Relaxed structures: CrMoP2

The Cr and Mo atoms of CrMoP2 were arranged in different patterns on the sites that they share. All patterns used one cell of 16 atoms with 8 of these sites, and the atoms and the lattice relaxed.

CrMoP2 (P-6m2), P-6m2 order with 12% unlike pairs, relaxed in r2SCAN:
{"group": "P-6m2", "cell": {"a": 3.166, "c": 12.292}, "sites": [["Cr", "2g", 0, 0, 0.1185], ["Mo", "2g", 0, 0, 0.3682], ["P", "1c", "1/3", "2/3", 0], ["P", "1d", "1/3", "2/3", 0.5], ["P", "2i", "2/3", "1/3", 0.2349]]}

CrMoP2 (P-6m2), P-6m2 order with 12% unlike pairs, relaxed in PBEsol:
{"group": "P-6m2", "cell": {"a": 3.132, "c": 12.285}, "sites": [["Cr", "2g", 0, 0, 0.1183], ["Mo", "2g", 0, 0, 0.368], ["P", "1c", "1/3", "2/3", 0], ["P", "1d", "1/3", "2/3", 0.5], ["P", "2i", "2/3", "1/3", 0.2344]]}

CrMoP2 (P-3m1), relaxed in r2SCAN:
{"group": "P-3m1", "cell": {"a": 3.166, "c": 6.147}, "sites": [["Cr", "1a", 0, 0, 0], ["Mo", "1b", 0, 0, 0.5], ["P", "2d", "1/3", "2/3", 0.2347]]}

CrMoP2 (P-3m1), relaxed in PBEsol:
{"group": "P-3m1", "cell": {"a": 3.131, "c": 6.146}, "sites": [["Cr", "1b", 0, 0, 0.5], ["Mo", "1a", 0, 0, 0], ["P", "2d", "1/3", "2/3", 0.7343]]}

CrMoP2 (P-6m2), P-6m2 order with 19% unlike pairs, relaxed in r2SCAN:
{"group": "P-6m2", "cell": {"a": 3.166, "c": 24.589}, "sites": [["Cr", "2g", 0, 0, 0.0592], ["Cr", "2g", 0, 0, 0.3093], ["Mo", "2g", 0, 0, 0.1843], ["Mo", "2g", 0, 0, 0.4341], ["P", "1c", "1/3", "2/3", 0], ["P", "1d", "1/3", "2/3", 0.5], ["P", "2h", "1/3", "2/3", 0.2504], ["P", "2i", "2/3", "1/3", 0.1177], ["P", "2i", "2/3", "1/3", 0.3676]]}

CrMoP2 (P-6m2), P-6m2 order with 19% unlike pairs, relaxed in PBEsol:
{"group": "P-6m2", "cell": {"a": 3.131, "c": 24.59}, "sites": [["Cr", "2g", 0, 0, 0.0591], ["Cr", "2g", 0, 0, 0.3092], ["Mo", "2g", 0, 0, 0.1841], ["Mo", "2g", 0, 0, 0.4339], ["P", "1c", "1/3", "2/3", 0], ["P", "1d", "1/3", "2/3", 0.5], ["P", "2h", "1/3", "2/3", 0.2504], ["P", "2i", "2/3", "1/3", 0.1175], ["P", "2i", "2/3", "1/3", 0.3673]]}

CrMoP2 (P-6m2), P-6m2 order with 6% unlike pairs, relaxed in r2SCAN:
{"group": "P-6m2", "cell": {"a": 3.166, "c": 24.601}, "sites": [["Cr", "2g", 0, 0, 0.3222], ["Cr", "2g", 0, 0, 0.4408], ["Mo", "2g", 0, 0, 0.0657], ["Mo", "2g", 0, 0, 0.1975], ["P", "1c", "1/3", "2/3", 0], ["P", "1d", "1/3", "2/3", 0.5], ["P", "2h", "1/3", "2/3", 0.2644], ["P", "2i", "2/3", "1/3", 0.132], ["P", "2i", "2/3", "1/3", 0.382]]}

CrMoP2 (P-6m2), P-6m2 order with 6% unlike pairs, relaxed in PBEsol:
{"group": "P-6m2", "cell": {"a": 3.13, "c": 24.618}, "sites": [["Cr", "2g", 0, 0, 0.3226], ["Cr", "2g", 0, 0, 0.4408], ["Mo", "2g", 0, 0, 0.0659], ["Mo", "2g", 0, 0, 0.1978], ["P", "1c", "1/3", "2/3", 0], ["P", "1d", "1/3", "2/3", 0.5], ["P", "2h", "1/3", "2/3", 0.2647], ["P", "2i", "2/3", "1/3", 0.1322], ["P", "2i", "2/3", "1/3", 0.3821]]}
